Relaxed structures: CdMg2ZnTe4

A uniaxial stress strained CdMg2ZnTe4 along [100]. Positive strain is tensile. The atoms and the rest of the lattice relaxed, so that the only stress is the imposed one.

CdMg2ZnTe4 (P-42m), relaxed in PBEsol (VASP):
{"group": "P-42m", "cell": {"a": 6.358, "c": 6.365}, "sites": [["Cd", "1a", 0, 0, 0], ["Mg", "2f", 0, 0.5, 0.5], ["Te", "4n", 0.2607, 0.2607, 0.2433], ["Zn", "1d", 0.5, 0.5, 0]]}

CdMg2ZnTe4 (P-42m), -1% uniaxial strain along [100], relaxed in PBEsol (VASP):
{"group": "P222", "cell": {"a": 6.295, "b": 6.385, "c": 6.389}, "sites": [["Cd", "1a", 0, 0, 0], ["Mg", "1f", 0.5, 0, 0.5], ["Mg", "1g", 0, 0.5, 0.5], ["Te", "4u", 0.2609, 0.2607, 0.2432], ["Zn", "1e", 0.5, 0.5, 0]]}

CdMg2ZnTe4 (P-42m), +1% uniaxial strain along [100], relaxed in PBEsol (VASP):
{"group": "P222", "cell": {"a": 6.332, "b": 6.341, "c": 6.422}, "sites": [["Cd", "1a", 0, 0, 0], ["Mg", "1e", 0.5, 0.5, 0], ["Mg", "1g", 0, 0.5, 0.5], ["Te", "4u", 0.2608, 0.2433, 0.2606], ["Zn", "1f", 0.5, 0, 0.5]]}

CdMg2ZnTe4 (P-42m), +2% uniaxial strain along [100], relaxed in PBEsol (VASP):
{"group": "P222", "cell": {"a": 6.306, "b": 6.318, "c": 6.486}, "sites": [["Cd", "1a", 0, 0, 0], ["Mg", "1e", 0.5, 0.5, 0], ["Mg", "1g", 0, 0.5, 0.5], ["Te", "4u", 0.2608, 0.2433, 0.2605], ["Zn", "1f", 0.5, 0, 0.5]]}

CdMg2ZnTe4 (P-42m), +2% uniaxial strain along [100], other dimensions held, relaxed in PBEsol (VASP):
{"group": "P222", "cell": {"a": 6.358, "b": 6.365, "c": 6.486}, "sites": [["Cd", "1a", 0, 0, 0], ["Mg", "1e", 0.5, 0.5, 0], ["Mg", "1g", 0, 0.5, 0.5], ["Te", "4u", 0.2607, 0.2431, 0.2605], ["Zn", "1f", 0.5, 0, 0.5]]}
